Crystal record: Al4Co4Ni4Cu3Ag (Immm)

Al4Co4Ni4Cu3Ag was built from TiCoNiCu (Pmmm) by replacing Ti by Al, then replacing 25% of the Cu by Ag in an ordered pattern.

Method
The geometry is from PBEsol (our DFT code, 420 eV cutoff) under symmetry constraints. Values from the hybrid HSE06 (our DFT code) and the machine-learned potential MACE-MPA-0 follow a separate relaxation.

Computing times, on virtual CPUs of a shared AMD EPYC server
Method | k-points | One run
PBEsol (our DFT code) | 6×6×6 | 2.8 min on 1 CPU
r2SCAN (VASP) | 6×6×6 | not given
HSE03 (our DFT code) | 6×6×6 | 2.4 min on 16 CPUs
HSE06 (our DFT code) | 6×6×6 | 2.3 min on 16 CPUs
MACE-MPA-0 | n/a | under 1 s on 1 CPU
PBEsol+DMFT (w2dynamics) | 6×6×6 | not given
One run is the wall time to compute the 16-atom cell from scratch, at fixed geometry with those k-points, plus any analysis of its bands, orbitals and charges, which differs between methods. DMFT's k-points and times are for primitive cells, which can have fewer atoms, and one run covers its bands and all the iterations of its loop.

HSE06 tends to make a metal's bands too wide and its moments too large, so a GGA is often nearer to measurement. Bulk Al4Co4Ni4Cu3Ag was computed with parallel spins. At its relaxed geometry under PBEsol, one antiparallel start ends about 25 meV per magnetic atom higher, and no other order was tried.

Structure
data_Al4Co4Ni4Cu3Ag
_symmetry_space_group_name_H-M 'Immm'
_symmetry_Int_Tables_number 71
_cell_length_a 6.384
_cell_length_b 7.562
_cell_length_c 7.614
_cell_angle_alpha 90
_cell_angle_beta 90
_cell_angle_gamma 90
loop_
_atom_site_label
_atom_site_fract_x
_atom_site_fract_y
_atom_site_fract_z
Al1 0 0.2506 0.2495
Co1 0.2411 0 0.2557
Ni1 0.2427 0.2557 0
Ag1 0.5 0 0
Cu1 0 0.5 0
Cu2 0 0 0
Cu3 0 0 0.5

Properties
Property | Method and value
Formation energy (eV/atom) | PBEsol gives −0.214, MACE-MPA-0 gives −0.204
Spin moment per atom (μB) | PBEsol gives 0.20, HSE06 gives 0.43
Volume per atom (Å³) | PBEsol gives 11.49, MACE-MPA-0 gives 12.01
Bulk modulus (GPa) | MACE-MPA-0 gives 161

It has no band gap in PBEsol, and the states at the Fermi level are mainly Co d and Ni d. It has none in HSE03 or HSE06 either. The force field EAM has no result, as it relaxes the crystal to another structure. Dynamical mean-field theory (PBEsol+DMFT in w2dynamics; U = 7.3 eV and J = 0.88 eV on Co d; U = 8.5 eV and J = 0.93 eV on Ni d) describes the paramagnet at 600 K. Such results depend on U and J. The paramagnet is a Fermi liquid. It has a mass enhancement of 1.8 and no large unscreened d moment.

Stability
At 0 K, MACE-MPA-0 finds no imaginary vibration at the zone centre. Its PBEsol energy of mixing from AlCoNiCu and AlCoNiAg in the Pmmm structure is +6 meV/atom.